Relaxed structures: Ce2NAs

The outermost plane of Ce on both faces of a (11-20) film of Ce2NAs was replaced by Y, La or Sm. The film has 16 atoms in its cell. They relaxed, at the in-plane lattice that an earlier step gave it.

A (11-20) film of Ce2NAs, about 8 Å thick (on the ordered crystal's own axes), relaxed in PBEsol:
16
Lattice="6.8068 0 0 -2.0814 6.1783 0 0 0 18.646" pbc="T T F"
As -1.041 3.089 6.215
Ce 1.573 1.504 6.532
Ce 3.152 4.675 6.532
N 3.403 0 6.998
N 2.363 3.089 8.056
As 0 0 8.269
Ce 4.392 1.556 8.336
Ce 0.333 4.623 8.336
Ce 1.374 1.533 10.31
Ce 3.352 4.645 10.31
As -1.041 3.089 10.377
N 3.403 0 10.59
N 2.363 3.089 11.648
Ce 4.193 1.585 12.114
Ce 0.532 4.593 12.114
As 0 0 12.431

A (11-20) film of Ce2NAs, about 8 Å thick (on the ordered crystal's own axes), with Y for the outermost Ce, spin-polarized, relaxed in PBEsol:
16
Lattice="6.8068 0 0 -2.0814 6.1783 0 0 0 19.2176" pbc="T T F"
As -1.041 3.089 6.38
Y 1.473 1.484 6.862
Y 3.253 4.694 6.862
N 3.403 0 7.291
N 2.363 3.089 8.128
Ce 4.388 1.604 8.479
Ce 0.338 4.575 8.479
As 0 0 8.613
As -1.041 3.089 10.605
Ce 1.378 1.485 10.739
Ce 3.347 4.693 10.739
N 3.403 0 11.089
N 2.363 3.089 11.927
Y 4.293 1.605 12.355
Y 0.432 4.574 12.355
As 0 0 12.838

A (11-20) film of Ce2NAs, about 8 Å thick (on the ordered crystal's own axes), with La for the outermost Ce, spin-polarized, relaxed in PBEsol:
16
Lattice="6.8068 0 0 -2.0814 6.1783 0 0 0 19.2176" pbc="T T F"
As -1.041 3.089 6.369
La 1.532 1.44 6.633
La 3.193 4.738 6.633
N 3.403 0 7.358
N 2.363 3.089 8.149
Ce 4.383 1.633 8.539
Ce 0.342 4.545 8.539
As 0 0 8.56
Ce 1.383 1.456 10.679
As -1.041 3.089 10.658
Ce 3.343 4.722 10.679
N 3.403 0 11.069
N 2.363 3.089 11.86
La 4.234 1.649 12.585
La 0.492 4.529 12.585
As 0 0 12.849
